Relaxed structures: Ti2TaRu3

Films of Ti2TaRu3 with (010) faces were cut to different thicknesses. Each has the bulk's composition, and bare surfaces. Indices refer to the conventional cell of the ordered crystal (Cmmm). On the cubic axes of the simpler crystal in which Ti and Ta aren't told apart, (010) is of the type {110}. The in-plane lattice was held at the bulk's, and all atoms relaxed.

The (010) surface of Ti2TaRu3 (Cmmm), 6.5 Å film, relaxed in r2SCAN (VASP):
6
Lattice="3.1041 0 0 0 4.3891 0 0 0 17.3902" pbc="T T F"
Ti 0 2.195 6.455
Ru 1.552 0 6.62
Ta 0 0 8.695
Ru 1.552 2.195 8.695
Ru 1.552 0 10.77
Ti 0 2.195 10.935

The (010) surface of Ti2TaRu3 (Cmmm), 6.5 Å film, relaxed in PBEsol (VASP):
6
Lattice="3.0826 0 0 0 4.3571 0 0 0 17.3902" pbc="T T F"
Ti 0 2.179 6.474
Ru 1.541 0 6.629
Ta 0 0 8.695
Ru 1.541 2.179 8.695
Ru 1.541 0 10.761
Ti 0 2.179 10.916

The (010) surface of Ti2TaRu3 (Cmmm), 13.0 Å film, relaxed in r2SCAN (VASP):
12
Lattice="3.1041 0 0 0 4.3891 0 0 0 23.9067" pbc="T T F"
Ti 0 2.195 6.379
Ru 1.552 0 6.604
Ta 0 0 8.619
Ru 1.552 2.195 8.682
Ru 1.552 0 10.872
Ti 0 2.195 10.88
Ti 0 0 13.026
Ru 1.552 2.195 13.035
Ru 1.552 0 15.224
Ta 0 2.195 15.288
Ru 1.552 2.195 17.303
Ti 0 0 17.528

The (010) surface of Ti2TaRu3 (Cmmm), 13.0 Å film, relaxed in PBEsol (VASP):
12
Lattice="3.0826 0 0 0 4.3571 0 0 0 23.9067" pbc="T T F"
Ti 0 2.179 6.434
Ru 1.541 0 6.636
Ta 0 0 8.655
Ru 1.541 2.179 8.702
Ru 1.541 0 10.883
Ti 0 2.179 10.892
Ti 0 0 13.014
Ru 1.541 2.179 13.023
Ru 1.541 0 15.205
Ta 0 2.179 15.252
Ru 1.541 2.179 17.271
Ti 0 0 17.472

The (010) surface of Ti2TaRu3 (Cmmm), 19.5 Å film, relaxed in r2SCAN (VASP):
18
Lattice="3.1041 0 0 0 4.3891 0 0 0 30.4232" pbc="T T F"
Ti 0 2.195 6.33
Ru 1.552 0 6.577
Ta 0 0 8.578
Ru 1.552 2.195 8.665
Ru 1.552 0 10.85
Ti 0 2.195 10.841
Ti 0 0 12.99
Ru 1.552 2.195 13.012
Ru 1.552 0 15.212
Ta 0 2.195 15.212
Ti 0 0 17.433
Ru 1.552 2.195 17.411
Ru 1.552 0 19.573
Ti 0 2.195 19.582
Ta 0 0 21.845
Ru 1.552 2.195 21.759
Ru 1.552 0 23.846
Ti 0 2.195 24.093

The (010) surface of Ti2TaRu3 (Cmmm), 19.5 Å film, relaxed in PBEsol (VASP):
18
Lattice="3.0826 0 0 0 4.3571 0 0 0 30.4232" pbc="T T F"
Ti 0 2.179 6.418
Ru 1.541 0 6.63
Ta 0 0 8.641
Ru 1.541 2.179 8.705
Ru 1.541 0 10.883
Ti 0 2.179 10.877
Ti 0 0 13.003
Ru 1.541 2.179 13.025
Ru 1.541 0 15.212
Ta 0 2.179 15.212
Ti 0 0 17.42
Ru 1.541 2.179 17.398
Ru 1.541 0 19.54
Ti 0 2.179 19.546
Ru 1.541 2.179 21.718
Ta 0 0 21.782
Ru 1.541 0 23.793
Ti 0 2.179 24.005
